Relaxed structures: NbRh

The outermost plane of Nb on both faces of a (101) film of NbRh was replaced by V, Zr or Ta. The film has 10 atoms in its cell. They relaxed, at the in-plane lattice that an earlier step gave it.

A (101) film of NbRh, about 11 Å thick, relaxed in PBEsol:
10
Lattice="4.7585 0 0 0 2.8316 0 0 0 22.1028" pbc="T T F"
Nb 3.762 0 6.431
Rh 1.394 1.416 6.659
Rh 3.663 1.416 8.65
Nb 1.3 0 8.878
Nb 4.463 0 11.051
Rh 2.084 1.416 11.051
Nb 2.867 0 13.225
Rh 0.504 1.416 13.453
Rh 2.773 1.416 15.444
Nb 0.406 0 15.672

A (101) film of NbRh, about 11 Å thick, with V for the outermost Nb, spin-polarized, relaxed in PBEsol:
10
Lattice="4.7585 0 0 0 2.8316 0 0 0 22.2431" pbc="T T F"
Rh 1.996 1.416 6.708
V 4.343 0 6.829
Nb 1.425 0 8.836
Rh 3.792 1.416 8.835
Nb 4.463 0 11.122
Rh 2.084 1.416 11.122
Nb 2.743 0 13.407
Rh 0.376 1.416 13.408
V 4.583 0 15.414
Rh 2.172 1.416 15.535

A (101) film of NbRh, about 11 Å thick, with Zr for the outermost Nb, relaxed in PBEsol:
10
Lattice="4.7585 0 0 0 2.8316 0 0 0 22.2431" pbc="T T F"
Zr 3.731 0 6.433
Rh 1.348 1.416 6.711
Rh 3.686 1.416 8.756
Nb 1.321 0 8.935
Nb 4.463 0 11.122
Rh 2.084 1.416 11.122
Nb 2.847 0 13.308
Rh 0.481 1.416 13.487
Rh 2.82 1.416 15.532
Zr 0.436 0 15.81

A (101) film of NbRh, about 11 Å thick, with Ta for the outermost Nb, relaxed in PBEsol:
10
Lattice="4.7585 0 0 0 2.8316 0 0 0 22.2431" pbc="T T F"
Ta 3.686 0 6.513
Rh 1.311 1.416 6.717
Rh 3.655 1.416 8.717
Nb 1.289 0 8.949
Nb 4.463 0 11.122
Rh 2.084 1.416 11.122
Nb 2.878 0 13.294
Rh 0.512 1.416 13.526
Rh 2.856 1.416 15.526
Ta 0.481 0 15.73
